B7N2P5 (I-4m2)

B7N2P5 was derived from Ga7N2P5 (I-4m2; itself made from GaP by substitution) by replacing Ga by B.

Method
The geometry is from r2SCAN (VASP, 520 eV cutoff) under symmetry constraints. Single-point runs followed with the hybrid HSE06 (VASP). Values from PBEsol (VASP) and the machine-learned potential PET-OMat-S follow a separate relaxation.

Computing times, on virtual CPUs of a shared Intel Xeon server
Method | k-points | One run
r2SCAN (VASP) | 8×8×8 | 2.6 min on 2 CPUs
PBEsol (VASP) | 8×8×8 | 2 min on 1 CPU
LAK (VASP) | 8×8×8 | 1.8 min on 8 CPUs
HSE06 (VASP) | 5×5×5 | 7.9 min on 16 CPUs
PET-OMat-S | n/a | under 1 s on 1 CPU
One run is the wall time to compute the 14-atom cell from scratch, at fixed geometry with those k-points, plus any analysis of its bands, orbitals and charges, which differs between methods.

The formation energy's elemental references include orthorhombic P. Optical values are for the mean permittivity over polarisations, from direct transitions, broadened by 0.1 eV or more, and lack excitons, local fields and phonons. They have a k-mesh of their own (12×12×12), which can leave them a few per cent off. For HSE06 they come from the transitions of r2SCAN, all moved by the difference between the direct gaps, which can jump by a few tenths of an eV where that gap changes its k-point or its bands. The onset of absorption is not the band gap. In tests on known crystals, it was typically 23% too low in PBEsol and 8% too low in r2SCAN, but 9% too high with the hybrid HSE06. In tests on transparent crystals, the index at 589 nm was typically 11% too high in PBEsol and 6% too high in r2SCAN, and 3 or 4% off with the hybrid HSE06.

Properties
Property | Method and value
Band gap (eV) | r2SCAN gives 0.77, HSE06 gives 1.38, PBEsol gives 0.38
Formation energy (eV/atom) | r2SCAN gives −0.348, PBEsol gives −0.333, PET-OMat-S gives −0.294
Volume per atom (Å³) | r2SCAN gives 9.95, PBEsol gives 9.86, PET-OMat-S gives 10.02
Onset of strong absorption (10 per μm), in eV | r2SCAN gives 3.91, HSE06 gives 4.41, PBEsol gives 3.57
Reflectance at 589 nm (%) | r2SCAN gives 25.2, HSE06 gives 23.7, PBEsol gives 27.2
Refractive index at 589 nm | r2SCAN gives 3.01, HSE06 gives 2.89, PBEsol gives 3.18

In r2SCAN the gap is direct; the valence edge is mainly B p and P p; the conduction edge is mainly B p.

Stability
At 0 K, PET-OMat-S finds no imaginary vibration in a supercell of 56 atoms.

Structure
data_B7N2P5
_symmetry_space_group_name_H-M 'I-4m2'
_symmetry_Int_Tables_number 119
_cell_length_a 3.047
_cell_length_b 3.047
_cell_length_c 30.017
_cell_angle_alpha 90
_cell_angle_beta 90
_cell_angle_gamma 90
loop_
_atom_site_label
_atom_site_fract_x
_atom_site_fract_y
_atom_site_fract_z
N1 0 0.5 0.1058
P1 0.5 0 0.1732
P2 0 0.5 0.25
P3 0.5 0 0.0383
B1 0 0 0
B2 0 0 0.4228
B3 0 0 0.1343
B4 0 0 0.2885